Orthorhombic AgMnF4 from first principles

The starting structure is that of LiVF4 (Pbcn), with V replaced by Mn, and Li replaced by Ag.

Method
VASP relaxed the atoms and the lattice in PBE+U, with PBE PAW potentials (F, Mn_pv, Ag), a 520 eV cutoff, Gaussian smearing of 0.05 eV, U = 3.9 eV on Mn d and 5×4×2 k-points along the computed cell's own vectors. r2SCAN was run once at that geometry, with no U, from the same starting spins. The spins are collinear and spin–orbit coupling is left out, so no moment has an orbital part. An atom's moment is the part within a sphere round it, so the atoms' moments needn't add up to the cell's. In a test, such moments on V to Ni lay typically 0.2 to 0.4 μB from measured ordered moments. In a test, a search of spin orders like the one below ended with antiparallel spins for three in four known antiferromagnets, and with parallel ones for seven in eight ferromagnets.

Computing times, on virtual CPUs of a shared server
Method | k-points | Work | Runs | Total CPU time
PBE+U (VASP) | 5×4×2 | 1 cell of 24 atoms, relaxed | 4 | 2.9 h
r2SCAN (VASP) | 5×4×2 | 1 cell of 24 atoms, fixed geometry | 1 | 2.1 h
A total includes any relaxation, mostly from another method's geometry, and further runs for band edges, spin states, other properties or references, whose cells and meshes can differ.

The PBE+U formation energy is against the pure elements, each relaxed by the same method but with no U on Mn. It includes the fitted corrections of Wang et al. (2021) that the Materials Project uses: −0.462 eV for each F and −1.668 eV for each Mn. In a test on known compounds, such values lay typically 0.05 eV per atom from measured enthalpies, and over 0.18 in one case of ten. It doesn't show whether the crystal is stable against other compounds.

Structure
The crystal is orthorhombic (Pbcn). Its 24-atom cell in fractional coordinates:
a, b, c = 5.058, 5.833, 11.891 Å; α, β, γ = 90°, 90°, 90°
F 0.1653 0.5254 0.3589
F 0.1653 0.4746 0.8589
F 0.2599 0.7773 0.0601
F 0.2599 0.2227 0.5601
F 0.2401 0.2773 0.0601
F 0.2401 0.7227 0.5601
F 0.3347 0.0254 0.3589
F 0.3347 0.9746 0.8589
F 0.6653 0.0254 0.1411
F 0.6653 0.9746 0.6411
F 0.7599 0.2773 0.4399
F 0.7599 0.7227 0.9399
F 0.7401 0.2227 0.9399
F 0.7401 0.7773 0.4399
F 0.8347 0.5254 0.1411
F 0.8347 0.4746 0.6411
Mn 0 0.5 0
Mn 0 0.5 0.5
Mn 0.5 0 0
Mn 0.5 0 0.5
Ag 0 0.8621 0.25
Ag 0 0.1379 0.75
Ag 0.5 0.3621 0.25
Ag 0.5 0.6379 0.75

Spin moments in μB, in the same order of atoms:
PBE+U: −0.01 −0.01 0.02 0.02 0.02 0.02 −0.01 −0.01 −0.01 −0.01 0.02 0.02 0.02 0.02 −0.01 −0.01 3.92 3.92 3.92 3.92 −0.04 −0.04 −0.04 −0.04
r2SCAN: 0.01 0.01 0.04 0.04 0.04 0.04 0.01 0.01 0.01 0.01 0.04 0.04 0.04 0.04 0.01 0.01 3.82 3.82 3.82 3.82 −0.03 −0.03 −0.03 −0.03

Results
Property | Method and value
Net spin moment of the 24-atom cell | PBE+U gives 16.00 μB, r2SCAN gives 16.00 μB
Formation energy | PBE+U gives −2.290 eV/atom
Volume | PBE+U gives 14.62 Å³ per atom

In PBE+U the state given has parallel spins, and a gap at the computed k-points. Its spins started with sizes of 5 μB on Mn. The crystal was first relaxed from a start with parallel spins, and two other patterns of signs were then tried at that geometry. The first state is the one given. The nearest other had antiparallel spins that cancel, and lay within 1 meV per atom of Mn of it, above or below. So small a difference leaves the true order open. The relaxation kept the symmetry of the atoms and their starting spins. Any distortions of under 0.02 Å were then averaged out.